Trigonal Ga5AlN5As from first principles

The starting structure is that of GaN (P6_3mc), with 1/6 of the Ga replaced by Al and 1/6 of the N replaced by As in one ordered arrangement.

The geometry is from r2SCAN (our DFT code, 500 eV cutoff) under symmetry constraints. Values from PBEsol (our DFT code) and the machine-learned potential PET-MAD-S 1.6 follow a separate relaxation.

Computing times, on virtual CPUs of a shared AMD EPYC server
Method | k-points | One run
r2SCAN (our DFT code) | 9×9×2 | 48 s on 1 CPU
PBEsol (our DFT code) | 9×9×2 | 30 s on 1 CPU
r2SCAN+rVV10 (VASP) | 9×9×2 | not given
MS0 (VASP) | 9×9×2 | not given
MN12-SX (VASP) | 5×5×1 | not given
PET-MAD-S 1.6 | n/a | under 1 s on 1 CPU
One run is the wall time to compute the 12-atom cell from scratch, at fixed geometry with those k-points, plus any analysis of its bands, orbitals and charges, which differs between methods.

The hardness isn't simulated, but is estimated as 0.151 times the shear modulus, by Teter's empirical rule. In tests on known covalent crystals, that was typically within 20% of the measured hardness, and at times 50% off. It leaves out the hardening of real samples by alloying, dopants and other defects.

Method | Formation energy (eV/atom) | Volume per atom (Å³) | Bulk modulus (GPa) | Vickers hardness estimate (GPa)
r2SCAN | −0.479 | 12.84 | n/a | n/a
PBEsol | −0.415 | 12.81 | 147 | 10.5
PET-MAD-S 1.6 | −0.529 | 12.75 | 151 | 11.4

It has no band gap in r2SCAN. Local-orbital LDA in the program SIESTA disagrees on the formation energy, giving −0.722 eV/atom. The hybrid HSE06 in our DFT code has no result, as its electronic state failed the program's own checks.

At 0 K, r2SCAN finds no imaginary vibration at the zone centre.

The crystal is trigonal (P3m1). Its primitive cell in extended XYZ format, in Å:
12
Lattice="3.2878 0 0 -1.6439 2.8473 0 0 0 16.4619" pbc="T T T"
N 0 0 4.616
N 1.644 0.949 2.055
N 1.644 0.949 7.179
N 0 0 15.954
N 1.644 0.949 13.383
Al 1.644 0.949 11.509
Ga 0 0 2.657
Ga 1.644 0.949 5.21
Ga 0 0 7.768
Ga 0 0 14.007
Ga 1.644 0.949 0.102
As 0 0 10.215